Crystal record: Cs4Ag2TaNbSe8 (F222)

Cs4Ag2TaNbSe8 was modelled from Cs2AgNbSe4 (Fddd) by replacing 50% of the Nb by Ta in an ordered pattern.

Method
The DFT code relaxed the cell in PBEsol, with the DFT code's soft PAW datasets, plane waves to 420 eV, Gaussian smearing of 0.02 eV. That geometry also served for the hybrid DD-r2SCANH+SOC. A copy was also relaxed with the hybrid HSE06 and the machine-learned potential PET-MAD-S 1.6.

Computing times, on virtual CPUs of a shared AMD EPYC server
Method | k-points | One run
PBEsol | 5×5×5 | 2.2 min on 2 CPUs
r2SCAN | 5×5×5 | 2 min on 2 CPUs
HSE06 | 3×3×3 | 82 s on 6 CPUs
DD-r2SCANH+SOC | 3×3×3 | 6.7 min on 16 CPUs
PET-MAD-S 1.6 | n/a | under 1 s on 1 CPU
One run is the wall time to compute the 16-atom cell from scratch, at fixed geometry with those k-points, plus any analysis of its bands, orbitals and charges, which differs between methods. One run of DD-r2SCANH+SOC leaves out the run for its permittivity. Semilocal runs correct the energies, forces and stresses of HSE06 for a coarse k-mesh, and a single run's time leaves them out.

DD-r2SCANH is a dielectric-dependent global hybrid on r2SCAN, whose share of exact exchange is 1/ε∞. By the cell's electronic permittivity in PBEsol, 1/ε∞ is 21.4%. The HSE06 k-mesh is coarse, which can put its gap about 0.05 eV off.

Structure
Orthorhombic, F222 (No. 22), with a = 6.025 Å, b = 14.453 Å, c = 25.042 Å
Se 16k (0.276, 0.0987, 0.5563), 16k (0.028, 0.1514, 0.3064)
Ta 4c (1/4, 1/4, 1/4)
Nb 4a (0, 0, 0)
Ag 4d (1/4, 1/4, 3/4), 4b (0, 0, 1/2)
Cs 8h (1/4, 1/4, 0.0694), 8g (0, 0, 0.1804)

Cs has 8 Se at 3.61 to 3.87 Å.

Properties
Property | Method and value
Band gap (eV) | PBEsol gives 1.86, HSE06 gives 2.76, DD-r2SCANH+SOC gives 3.36
Formation energy (eV/atom) | PBEsol gives −0.945, HSE06 gives −1.105, PET-MAD-S 1.6 gives −1.151
Volume per atom (Å³) | PBEsol gives 34.08, HSE06 gives 37.11, PET-MAD-S 1.6 gives 35.74
Bulk modulus (GPa) | PBEsol gives 16, PET-MAD-S 1.6 gives 16
Harmonic-mean electron mass (m_e) | PBEsol gives 2.731, HSE06 gives 2.628
Harmonic-mean hole mass (m_e) | PBEsol gives 1.34, HSE06 gives 1.38
Long-wavelength refractive index | PBEsol gives 2.16

In PBEsol the gap is indirect; the valence edge is mainly Se p.

Stability
At 0 K, PBEsol finds a vibration that is very soft or unstable, though r2SCAN in a DFT program finds no imaginary vibration at the zone centre.